Relaxed structures: VO2

Shear strain was applied to VO2 between [100] and [001]. The strain is the decrease of the right angle between them, in hundredths of a radian. Only the atoms relaxed in the strained cells.

VO2 (Pnma), +1.8% shear strain between [100] and [001], spin-polarized, relaxed in PBEsol (VASP):
{"group": "P2_1/m", "cell": {"a": 5.867, "b": 3.794, "c": 8.4, "beta": 91.03}, "sites": [["O", "2e", 0.0029, 0.75, 0.9134], ["O", "2e", 0.2485, 0.75, 0.2512], ["O", "2e", 0.2515, 0.25, 0.7512], ["O", "2e", 0.4958, 0.75, 0.5866], ["V", "2e", 0.003, 0.25, 0.8648], ["V", "2e", 0.4984, 0.25, 0.6352]]}

VO2 (Pnma), +3.6% shear strain between [100] and [001], spin-polarized, relaxed in PBEsol (VASP):
{"group": "P2_1/m", "cell": {"a": 5.868, "b": 3.794, "c": 8.401, "beta": 92.06}, "sites": [["O", "2e", 0.0065, 0.75, 0.9135], ["O", "2e", 0.2485, 0.75, 0.2511], ["O", "2e", 0.2516, 0.25, 0.7512], ["O", "2e", 0.4926, 0.75, 0.5865], ["V", "2e", 0.0053, 0.25, 0.865], ["V", "2e", 0.4961, 0.25, 0.635]]}

VO2 (Pnma), +5.4% shear strain between [100] and [001], spin-polarized, relaxed in PBEsol (VASP):
{"group": "P2_1/m", "cell": {"a": 5.869, "b": 3.794, "c": 8.403, "beta": 93.09}, "sites": [["O", "2e", 0.01, 0.75, 0.9138], ["O", "2e", 0.2485, 0.75, 0.251], ["O", "2e", 0.2515, 0.25, 0.7511], ["O", "2e", 0.4895, 0.75, 0.5862], ["V", "2e", 0.0077, 0.25, 0.8652], ["V", "2e", 0.4938, 0.25, 0.6349]]}
